Relaxed structures: Y2PtAg

In Y2PtAg, every Pt atom was replaced by Ni, Cu, Pd or Au. Each began in the structure of Y2PtAg, and the atoms and the lattice relaxed within its symmetry.

Y2PtAg (Amm2), relaxed in SOGGA (VASP):
{"group": "Amm2", "cell": {"a": 4.561, "b": 3.695, "c": 10.55}, "sites": [["Ag", "2b", 0.5, 0, 0.5576], ["Pt", "2a", 0, 0, 0.7225], ["Y", "2a", 0, 0, 0.9995], ["Y", "2b", 0.5, 0, 0.278]]}

Y2PtAg (Amm2), relaxed in HSEsol (our DFT code):
{"group": "Amm2", "cell": {"a": 4.629, "b": 3.732, "c": 10.498}, "sites": [["Ag", "2b", 0.5, 0, 0.5573], ["Pt", "2a", 0, 0, 0.7223], ["Y", "2a", 0, 0, 0.0012], ["Y", "2b", 0.5, 0, 0.2767]]}

Y2NiAg (Amm2), relaxed in PBEsol (our DFT code):
{"group": "Amm2", "cell": {"a": 4.485, "b": 3.706, "c": 10.378}, "sites": [["Ag", "2b", 0.5, 0, 0.5636], ["Ni", "2a", 0, 0, 0.7171], ["Y", "2a", 0, 0, 0.9978], ["Y", "2b", 0.5, 0, 0.279]]}

Y2NiAg (Amm2), relaxed in SOGGA (VASP):
{"group": "Amm2", "cell": {"a": 4.483, "b": 3.679, "c": 10.373}, "sites": [["Ag", "2b", 0.5, 0, 0.5641], ["Ni", "2a", 0, 0, 0.7162], ["Y", "2a", 0, 0, 0.9979], ["Y", "2b", 0.5, 0, 0.2795]]}

Y2NiAg (Amm2), relaxed in HSE06 (our DFT code):
{"group": "Amm2", "cell": {"a": 4.647, "b": 3.749, "c": 10.365}, "sites": [["Ag", "2b", 0.5, 0, 0.5624], ["Ni", "2a", 0, 0, 0.7171], ["Y", "2a", 0, 0, 0.0005], ["Y", "2b", 0.5, 0, 0.2776]]}

Y2CuAg (Amm2), relaxed in PBEsol (our DFT code):
{"group": "Amm2", "cell": {"a": 4.577, "b": 3.711, "c": 10.522}, "sites": [["Ag", "2b", 0.5, 0, 0.5647], ["Cu", "2a", 0, 0, 0.7149], ["Y", "2a", 0, 0, 0.9977], ["Y", "2b", 0.5, 0, 0.2803]]}

Y2CuAg (Amm2), relaxed in SOGGA (VASP):
{"group": "Amm2", "cell": {"a": 4.573, "b": 3.686, "c": 10.518}, "sites": [["Ag", "2b", 0.5, 0, 0.5656], ["Cu", "2a", 0, 0, 0.7138], ["Y", "2a", 0, 0, 0.9971], ["Y", "2b", 0.5, 0, 0.2811]]}

Y2CuAg (Amm2), relaxed in HSE06 (our DFT code):
{"group": "Amm2", "cell": {"a": 4.754, "b": 3.704, "c": 10.731}, "sites": [["Ag", "2b", 0.5, 0, 0.5639], ["Cu", "2a", 0, 0, 0.7146], ["Y", "2a", 0, 0, 0.9995], ["Y", "2b", 0.5, 0, 0.2796]]}

Y2PdAg (Amm2), relaxed in PBEsol (our DFT code):
{"group": "Amm2", "cell": {"a": 4.63, "b": 3.694, "c": 10.58}, "sites": [["Ag", "2b", 0.5, 0, 0.5582], ["Pd", "2a", 0, 0, 0.7219], ["Y", "2a", 0, 0, 0.9992], ["Y", "2b", 0.5, 0, 0.2783]]}

Y2PdAg (Amm2), relaxed in SOGGA (VASP):
{"group": "Amm2", "cell": {"a": 4.623, "b": 3.669, "c": 10.568}, "sites": [["Ag", "2b", 0.5, 0, 0.5589], ["Pd", "2a", 0, 0, 0.721], ["Y", "2a", 0, 0, 0.9988], ["Y", "2b", 0.5, 0, 0.2788]]}

Y2PdAg (Amm2), relaxed in HSE06 (our DFT code):
{"group": "Amm2", "cell": {"a": 4.766, "b": 3.764, "c": 10.569}, "sites": [["Ag", "2b", 0.5, 0, 0.5579], ["Pd", "2a", 0, 0, 0.7217], ["Y", "2a", 0, 0, 0.0012], ["Y", "2b", 0.5, 0, 0.2769]]}

Y2AuAg (Amm2), relaxed in PBEsol (our DFT code):
{"group": "Amm2", "cell": {"a": 4.667, "b": 3.696, "c": 10.834}, "sites": [["Ag", "2b", 0.5, 0, 0.557], ["Au", "2a", 0, 0, 0.7221], ["Y", "2a", 0, 0, 0.9993], ["Y", "2b", 0.5, 0, 0.2791]]}

Y2AuAg (Amm2), relaxed in SOGGA (VASP):
{"group": "Amm2", "cell": {"a": 4.658, "b": 3.669, "c": 10.817}, "sites": [["Ag", "2b", 0.5, 0, 0.5581], ["Au", "2a", 0, 0, 0.721], ["Y", "2a", 0, 0, 0.9987], ["Y", "2b", 0.5, 0, 0.2797]]}

Y2AuAg (Amm2), relaxed in HSEsol (our DFT code):
{"group": "Amm2", "cell": {"a": 4.731, "b": 3.663, "c": 10.901}, "sites": [["Ag", "2b", 0.5, 0, 0.5581], ["Au", "2a", 0, 0, 0.7205], ["Y", "2a", 0, 0, 0.0002], ["Y", "2b", 0.5, 0, 0.2787]]}

Y2AuAg (Amm2), relaxed in HSE06 (our DFT code):
{"group": "Amm2", "cell": {"a": 4.785, "b": 3.706, "c": 11.011}, "sites": [["Ag", "2b", 0.5, 0, 0.5577], ["Au", "2a", 0, 0, 0.7209], ["Y", "2a", 0, 0, 0.0004], ["Y", "2b", 0.5, 0, 0.2785]]}

Y2NiAg (Amm2), held on the lattice of Y2PtAg, relaxed in r2SCAN (our DFT code):
{"group": "Amm2", "cell": {"a": 4.606, "b": 3.782, "c": 10.655}, "sites": [["Ag", "2b", 0.5, 0, 0.5635], ["Ni", "2a", 0, 0, 0.7151], ["Y", "2a", 0, 0, 0.0012], ["Y", "2b", 0.5, 0, 0.2778]]}

Y2NiAg (Amm2), held on the lattice of Y2PtAg, relaxed in PBEsol (our DFT code):
{"group": "Amm2", "cell": {"a": 4.568, "b": 3.722, "c": 10.565}, "sites": [["Ag", "2b", 0.5, 0, 0.5637], ["Ni", "2a", 0, 0, 0.715], ["Y", "2a", 0, 0, 0.0004], ["Y", "2b", 0.5, 0, 0.2785]]}

Y2NiAg (Amm2), held on the lattice of Y2PtAg, relaxed in SOGGA (VASP):
{"group": "Amm2", "cell": {"a": 4.561, "b": 3.695, "c": 10.551}, "sites": [["Ag", "2b", 0.5, 0, 0.5642], ["Ni", "2a", 0, 0, 0.7143], ["Y", "2a", 0, 0, 0.0002], ["Y", "2b", 0.5, 0, 0.279]]}

Y2NiAg (Amm2), held on the lattice of Y2PtAg, relaxed in HSE06 (our DFT code):
{"group": "Amm2", "cell": {"a": 4.677, "b": 3.771, "c": 10.608}, "sites": [["Ag", "2b", 0.5, 0, 0.5625], ["Ni", "2a", 0, 0, 0.7152], ["Y", "2a", 0, 0, 0.0028], ["Y", "2b", 0.5, 0, 0.2772]]}
